Relaxed structures: CoIn

Films of CoIn were cut with (10-10) or (10-11) faces. Each has the bulk's composition, and bare surfaces. The in-plane lattice was held at the bulk's, and all atoms relaxed.

CoIn (P6/mmm), spin-polarized, relaxed in r2SCAN:
{"group": "P6/mmm", "cell": {"a": 5.207, "c": 4.53}, "sites": [["Co", "3f", 0, 0.5, 0], ["In", "1a", 0, 0, 0], ["In", "2d", "1/3", "2/3", 0.5]]}

The (10-10) surface of CoIn (P6/mmm), 10.4 Å film, spin-polarized, relaxed in r2SCAN:
14
Lattice="5.2077 0 0 0 4.5287 0 0 0 21.9425" pbc="T T F"
In 2.604 0 6.338
Co 0 0 6.715
In 0 2.264 7.871
Co 1.337 0 8.734
Co 3.871 0 8.734
In 2.604 2.264 9.451
In 0 0 10.971
Co 2.604 0 10.971
In 2.604 2.264 12.491
Co 1.337 0 13.209
Co 3.871 0 13.209
In 0 2.264 14.071
Co 0 0 15.227
In 2.604 0 15.605

The (10-10) surface of CoIn (P6/mmm), 10.4 Å film, spin-polarized, relaxed in PBEsol:
14
Lattice="5.1647 0 0 0 4.3544 0 0 0 21.9425" pbc="T T F"
In 2.582 0 6.417
Co 0 0 6.8
In 0 2.177 7.991
Co 1.336 0 8.718
Co 3.829 0 8.718
In 2.582 2.177 9.494
In 0 0 10.971
Co 2.582 0 10.971
In 2.582 2.177 12.449
Co 1.336 0 13.224
Co 3.829 0 13.224
In 0 2.177 13.951
Co 0 0 15.143
In 2.582 0 15.526

The (10-11) surface of CoIn (P6/mmm), 10.4 Å film, spin-polarized, relaxed in r2SCAN:
20
Lattice="6.9007 0.035 0 -1.9894 4.8127 0 0 0 22.3647" pbc="T T F"
In 2.89 1.195 6.411
Co 1.66 3.504 6.654
In 4.142 4.53 6.836
Co 0.77 1.677 7.98
Co -0.26 4.169 7.98
In 2.201 3.727 9.14
In 5.63 2.327 9.456
Co 4.708 4.764 9.577
In 2.252 0.931 10.123
Co 4.741 0.551 11.182
Co 3.746 2.957 11.182
In 0.329 0.136 12.242
Co 2.784 1.151 12.787
In 1.862 3.587 12.909
In 5.291 2.187 13.225
Co 0.851 1.711 14.385
Co -0.178 4.202 14.385
In 3.35 1.385 15.529
Co 5.833 2.411 15.71
In 4.602 4.72 15.954

The (10-11) surface of CoIn (P6/mmm), 10.4 Å film, spin-polarized, relaxed in PBEsol:
20
Lattice="6.7554 -0.0019 0 -1.973 4.773 0 0 0 22.3647" pbc="T T F"
In 2.866 1.185 6.418
Co 1.644 3.474 6.754
In 4.083 4.482 6.935
Co 0.839 1.65 8.018
Co -0.214 4.197 8.018
In 2.178 3.695 9.19
In 5.554 2.296 9.499
Co 4.6 4.696 9.613
In 2.222 0.918 10.157
Co 4.638 0.52 11.182
Co 3.652 2.907 11.182
In 0.299 0.124 12.208
Co 2.704 1.118 12.751
In 1.75 3.517 12.865
In 5.125 2.119 13.174
Co 0.762 1.618 14.346
Co -0.291 4.165 14.346
In 3.221 1.331 15.43
Co 5.659 2.339 15.61
In 4.437 4.628 15.947
